Relaxed structures: PtPd2NiSi4

The amount of Au in PtPd2NiSi4 was varied, by putting it in place of one Pd atom (next to 2 Pd, 2 Pt and 6 Si) in cells of 32 and 16 atoms. In each cell the atoms and the lattice relaxed.

PtPd2NiSi4 (Pm), relaxed in PBEsol (VASP):
{"group": "Pm", "cell": {"a": 5.454, "b": 3.473, "c": 5.906, "beta": 90.25}, "sites": [["Ni", "1a", 0.5059, 0, 0.3054], ["Pd", "1a", 0.007, 0, 0.1927], ["Pd", "1b", 0.9977, 0.5, 0.8114], ["Pt", "1b", 0.495, 0.5, 0.6839], ["Si", "1a", 0.1859, 0, 0.5719], ["Si", "1a", 0.6668, 0, 0.9324], ["Si", "1b", 0.334, 0.5, 0.0927], ["Si", "1b", 0.8078, 0.5, 0.4096]]}

Au substituting for Pd (next to 2 Pd, 2 Pt and 6 Si) in PtPd2NiSi4 (Pm), 12.5% Au, relaxed in PBEsol (VASP):
32
Lattice="-5.4918 0 5.9074 5.5276 0 5.9402 -5.5097 6.9196 -0.0164" pbc="T T T"
Pt -2.761 1.73 1.863
Pt -2.769 5.186 1.866
Si 1.04 0.004 2.539
Si -4.45 3.503 2.558
Si -1.04 1.73 3.473
Si -6.551 5.186 3.465
Si -1.041 5.193 3.481
Ni -2.699 0.002 4.106
Ni -2.699 3.458 4.106
Ni -2.721 6.893 4.105
Pd -5.462 3.453 4.765
Pd 0.048 3.462 4.777
Pd -5.462 6.917 4.761
Si 1.897 1.73 5.337
Si -3.65 1.73 5.366
Si -3.668 5.184 5.372
Si 3.692 0 6.331
Si -7.327 3.46 6.298
Si -1.846 3.489 6.291
Si -7.356 6.891 6.275
Pd -5.491 1.73 7.026
Au 0.013 1.73 7.039
Pd -5.499 5.176 7.028
Pd 0.011 5.204 7.044
Pt -2.755 1.73 7.78
Pt -2.751 5.193 7.79
Si -4.452 3.456 8.447
Si -4.432 6.877 8.482
Si -1.117 1.73 9.494
Ni -2.703 3.486 10.029
Pd 0.066 0.007 10.706
Si -3.65 5.195 11.296

Au substituting for Pd (next to 2 Pd, 2 Pt and 6 Si) in PtPd2NiSi4 (Pm), 25% Au, relaxed in PBEsol (VASP):
16
Lattice="-5.4778 3.5218 -0.0183 5.4778 3.5218 0.0183 -0.0198 -3.5218 -5.9065" pbc="T T T"
Si -1.88 -0.03 -5.523
Si 3.598 0.03 -5.505
Pd -0.019 -1.761 -4.795
Au -0.023 1.761 -4.805
Pt -2.764 1.761 -4.055
Pt 2.711 1.761 -4.028
Si 1.042 -0.04 -3.359
Si 1.042 3.562 -3.359
Si 4.423 1.761 -2.409
Si -1.143 1.761 -2.323
Ni -2.707 3.55 -1.811
Ni 2.771 3.494 -1.793
Pd 0.028 0.003 -1.146
Pd 0.028 3.519 -1.146
Si 1.861 5.283 -0.614
Si 1.829 1.761 -0.541
